Relaxed structures: Cs2NH5

One point defect at a time was put into Cs2NH5: H vacancy (site 1 of 4); N vacancy; Cs vacancy (next to 8 H and 2 N). The perfect cell has 32 atoms. Its lattice was held, and the atoms relaxed.

Cs2NH5 (Cm), relaxed in AM05 (SIESTA):
{"group": "Cm", "cell": {"a": 10.378, "b": 4.477, "c": 7.015, "beta": 97.59}, "sites": [["Cs", "2a", 0.0054, 0, 0.9914], ["Cs", "2a", 0.3053, 0, 0.3982], ["H", "2a", 0.0857, 0.5, 0.3175], ["H", "2a", 0.1662, 0.5, 0.5878], ["H", "2a", 0.2885, 0, 0.9427], ["H", "4b", 0.245, 0.3081, 0.7865], ["N", "2a", 0.2468, 0.5, 0.6971]]}

A neutral H vacancy (site 1 of 4) in Cs2NH5 (Cm), 32-atom cell, spin-polarized, relaxed in HSE06 (VASP):
31
Lattice="-4.4699 0.953 7.3429 4.4783 1.0074 7.3305 4.4108 10.4386 -0.0119" pbc="T T T"
Cs 2.224 5.22 0.027
Cs 2.245 2.491 2.879
Cs 4.433 7.678 2.891
H -0.153 4.058 4.318
H 2.206 9.33 4.364
N -0.12 3.346 5.054
N 2.211 8.616 5.095
H 0.727 3.516 5.606
H 3.758 3.534 5.602
H -0.912 3.46 5.702
H 1.384 8.714 5.696
H 3.039 8.724 5.694
H 5.862 8.692 5.702
H -0.022 8.389 7.029
H 4.452 8.416 7.023
H -2.227 3.159 7.098
Cs 0.041 11.354 7.349
Cs 4.354 11.38 7.343
Cs 2.228 6.356 7.451
H 4.444 5.669 9.648
H 2.204 10.825 9.641
H 6.678 10.87 9.599
H 0.026 5.642 9.655
Cs 2.25 3.405 10.202
Cs 4.472 8.659 10.228
H 0.158 5.04 11.654
H 2.21 10.252 11.715
N 0.136 4.328 12.391
N 2.215 9.532 12.441
H 0.928 4.451 13.036
H 3.039 9.655 13.043

A neutral H vacancy (site 1 of 4) in Cs2NH5 (Cm), 32-atom cell, spin-polarized, relaxed in PBEsol (GPAW):
31
Lattice="-4.3731 0.9408 6.9734 4.3806 0.994 6.9613 4.3145 10.2886 -0.0034" pbc="T T T"
Cs 2.196 2.422 2.706
Cs 4.332 7.551 2.779
H -0.059 4.013 4.043
H 2.157 9.211 4.098
N -0.022 3.313 4.819
N 2.162 8.502 4.86
H 0.815 3.524 5.401
H 3.572 3.541 5.397
H -0.855 3.412 5.453
H 1.316 8.595 5.471
H 3.009 8.605 5.468
H 5.698 8.576 5.462
H -2.18 3.094 6.61
H -0.034 8.259 6.637
H 4.366 8.285 6.631
Cs 0.019 11.169 6.939
Cs 4.279 11.195 6.933
Cs -2.197 6.059 6.951
Cs 2.179 6.26 7.08
H 6.532 10.713 9.138
H 0.009 5.546 9.185
H 4.363 5.573 9.179
H 2.155 10.657 9.152
Cs 4.379 8.518 9.746
Cs 2.2 3.349 9.777
H 0.063 4.981 11.01
H 2.161 10.127 11.065
N 0.036 4.28 11.786
N 2.166 9.41 11.819
H 0.87 4.39 12.418
H 3.009 9.527 12.433

A neutral H vacancy (site 1 of 4) in Cs2NH5 (Cm), 32-atom cell, spin-polarized, relaxed in r2SCAN (VASP):
31
Lattice="-4.4828 0.841 7.0459 4.4917 0.8955 7.0335 4.4236 10.4632 -0.1737" pbc="T T T"
Cs 2.252 2.469 2.705
Cs 4.44 7.681 2.671
H -0.092 4.013 4.119
H 2.212 9.329 4.08
N -0.06 3.277 4.836
N 2.217 8.59 4.79
H 0.775 3.443 5.418
H 3.724 3.461 5.414
H 5.874 8.62 5.388
H 1.382 8.652 5.394
H 3.053 8.662 5.391
H -0.878 3.349 5.466
H -0.031 8.251 6.558
H 4.475 8.278 6.552
H -2.234 2.992 6.664
Cs 0.027 11.228 6.809
Cs 4.381 11.254 6.803
Cs 2.235 6.242 7.025
H 6.697 10.77 9.049
H 2.21 10.705 9.066
H 0.012 5.521 9.185
H 4.472 5.548 9.179
Cs 4.492 8.55 9.71
Cs 2.256 3.298 9.768
H 2.217 10.126 11.119
H 0.098 4.883 11.158
N 2.222 9.381 11.825
N 0.076 4.146 11.875
H 3.054 9.471 12.432
H 0.895 4.228 12.503
Cs 2.24 6.922 13.93

A neutral H vacancy (site 1 of 4) in Cs2NH5 (Cm), 32-atom cell, spin-polarized, relaxed in AM05 (SIESTA):
31
Lattice="-4.4726 0.9258 6.9559 4.4803 0.9802 6.9435 4.4133 10.4052 -0.0456" pbc="T T T"
Cs 2.246 2.426 2.715
Cs 4.412 7.635 2.772
H -0.013 4.022 4.066
H 2.206 9.349 4.05
N 0.022 3.298 4.842
N 2.212 8.615 4.81
H 5.831 8.645 5.419
H 1.349 8.695 5.429
H 3.075 8.706 5.426
H -0.849 3.383 5.456
H 0.85 3.544 5.464
H 3.636 3.561 5.46
H -2.229 3.078 6.522
H -0.035 8.335 6.507
H 4.466 8.362 6.501
Cs 0.007 11.257 6.835
Cs 4.39 11.284 6.829
Cs 2.228 6.361 7.027
H 4.474 5.613 9.149
H 2.205 10.723 9.073
H 6.681 10.86 9.064
H -0.002 5.586 9.155
Cs 2.25 3.444 9.67
Cs 4.498 8.589 9.722
H 0.017 4.975 11.016
H 2.211 10.187 10.982
N -0.007 4.251 11.792
N 2.216 9.461 11.751
H 0.865 4.346 12.404
H 3.074 9.581 12.372
Cs 2.234 7.04 13.786
